Tetragonal TiNiSi2 from first principles

The starting structure is a calculated one from the Alexandria database (agm002240699).

Method
Structure relaxed by r2SCAN in our DFT code. Relaxed separately: the hybrid HSE06 (our DFT code) and PBEsol (our DFT code).

Computing times, on virtual CPUs of a shared AMD EPYC server
Method | k-points | One run
r2SCAN (our DFT code) | 10×10×5 | 43 s on 1 CPU
PBEsol (our DFT code) | 10×10×5 | 27 s on 1 CPU
r2SCAN+SOC (our DFT code) | 10×10×5 | 2.2 min on 1 CPU
r2SCAN-L (VASP) | 10×10×5 | not given
HSE06 (our DFT code) | 8×8×4 | 39 s on 4 CPUs
One run is the wall time to compute the 8-atom cell from scratch, at fixed geometry with those k-points, plus any analysis of its bands, orbitals and charges, which differs between methods.

The properties listed below are for a state with no moment on Ni. The resistivity is only the part that phonons cause in a perfect, ordered crystal, by the Boltzmann equation with harmonic phonons and no thermal expansion. In tests, half of 74 compounds measured 1.1 to 2 times r2SCAN's value, or 1.2 to 2.1 times PBEsol's, in part from their defects. A quarter measured more, carbides often several times as much, and a few about a third less than was computed. The mean over directions is the inverse of the mean conductivity, and is near a polycrystal's value. HSE06 tends to make a metal's bands too wide and its moments too large, so a GGA is often nearer to measurement.

Structure
{"space_group": "P4/nmm (No. 129, origin choice 1)", "abc_angstrom": [3.575, 3.575, 8.281], "angles": [90, 90, 90], "sites": [["Si", "2b", 0, 0, 0.5], ["Si", "2c", 0, 0.5, 0.1751], ["Ti", "2c", 0.5, 0, 0.2618], ["Ni", "2a", 0, 0, 0]]}

Properties
Property | Method and value
Formation energy (eV/atom) | r2SCAN gives −0.585, HSE06 gives −0.597, PBEsol gives −0.685
Volume per atom (Å³) | r2SCAN gives 13.23, HSE06 gives 13.11, PBEsol gives 13.01
Resistivity from phonons at 300 K (mean over directions), in μΩ cm | r2SCAN gives 26.0, PBEsol gives 24.6
Bulk modulus (GPa) | HSE06 gives 145, PBEsol gives 149

It has no band gap in r2SCAN, and the states at the Fermi level are mainly Ti d and Ni d. It has none in HSE06 either.

Stability
At 0 K, r2SCAN finds no imaginary vibration in a supercell of 256 atoms.